Relaxed structures: Ca2SrTi3O9

A uniaxial stress strained Ca2SrTi3O9 along [100]. Positive strain is tensile. Indices refer to the conventional cell of the ordered crystal (Amm2). The atoms and the rest of the lattice relaxed, so that the only stress is the imposed one.

Ca2SrTi3O9 (Amm2), relaxed in PBEsol (VASP):
{"group": "Amm2", "cell": {"a": 3.851, "b": 16.395, "c": 5.494}, "sites": [["Ca", "4e", 0.5, 0.1623, 0.0848], ["O", "2b", 0.5, 0, 0.0375], ["O", "4d", 0, 0.0799, 0.3061], ["O", "4d", 0, 0.0905, 0.8086], ["O", "4d", 0, 0.236, 0.2415], ["O", "4e", 0.5, 0.1693, 0.5275], ["Sr", "2b", 0.5, 0, 0.5629], ["Ti", "2a", 0, 0, 0.0656], ["Ti", "4d", 0, 0.1697, 0.5585]]}

Ca2SrTi3O9 (Amm2), -1.5% uniaxial strain along [100], relaxed in PBEsol (VASP):
{"group": "Amm2", "cell": {"a": 3.793, "b": 16.475, "c": 5.532}, "sites": [["Ca", "4e", 0.5, 0.1613, 0.0871], ["O", "2b", 0.5, 0, 0.0323], ["O", "4d", 0, 0.0799, 0.3044], ["O", "4d", 0, 0.091, 0.8084], ["O", "4d", 0, 0.2366, 0.2426], ["O", "4e", 0.5, 0.1684, 0.5227], ["Sr", "2b", 0.5, 0, 0.5655], ["Ti", "2a", 0, 0, 0.0684], ["Ti", "4d", 0, 0.1699, 0.5616]]}

Ca2SrTi3O9 (Amm2), -3% uniaxial strain along [100], relaxed in PBEsol (VASP):
{"group": "Amm2", "cell": {"a": 3.735, "b": 16.569, "c": 5.573}, "sites": [["Ca", "4e", 0.5, 0.1602, 0.0891], ["O", "2b", 0.5, 0, 0.026], ["O", "4d", 0, 0.0796, 0.3035], ["O", "4d", 0, 0.0918, 0.809], ["O", "4d", 0, 0.237, 0.2431], ["O", "4e", 0.5, 0.1672, 0.5173], ["Sr", "2b", 0.5, 0, 0.5683], ["Ti", "2a", 0, 0, 0.0719], ["Ti", "4d", 0, 0.1701, 0.5649]]}

Ca2SrTi3O9 (Amm2), -4.5% uniaxial strain along [100], relaxed in PBEsol (VASP):
{"group": "Amm2", "cell": {"a": 3.678, "b": 16.685, "c": 5.62}, "sites": [["Ca", "4e", 0.5, 0.1589, 0.091], ["O", "2b", 0.5, 0, 0.0185], ["O", "4d", 0, 0.079, 0.303], ["O", "4d", 0, 0.0931, 0.8104], ["O", "4d", 0, 0.2373, 0.2429], ["O", "4e", 0.5, 0.1657, 0.5115], ["Sr", "2b", 0.5, 0, 0.5708], ["Ti", "2a", 0, 0, 0.0757], ["Ti", "4d", 0, 0.1705, 0.5688]]}

Ca2SrTi3O9 (Amm2), -4.5% uniaxial strain along [100], other dimensions held, relaxed in PBEsol (VASP):
{"group": "Amm2", "cell": {"a": 3.678, "b": 16.395, "c": 5.494}, "sites": [["Ca", "4e", 0.5, 0.1601, 0.0821], ["O", "2b", 0.5, 0, 0.0232], ["O", "4d", 0, 0.0791, 0.3086], ["O", "4d", 0, 0.0926, 0.815], ["O", "4d", 0, 0.2361, 0.2437], ["O", "4e", 0.5, 0.1673, 0.5173], ["Sr", "2b", 0.5, 0, 0.5652], ["Ti", "2a", 0, 0, 0.0707], ["Ti", "4d", 0, 0.1703, 0.5637]]}
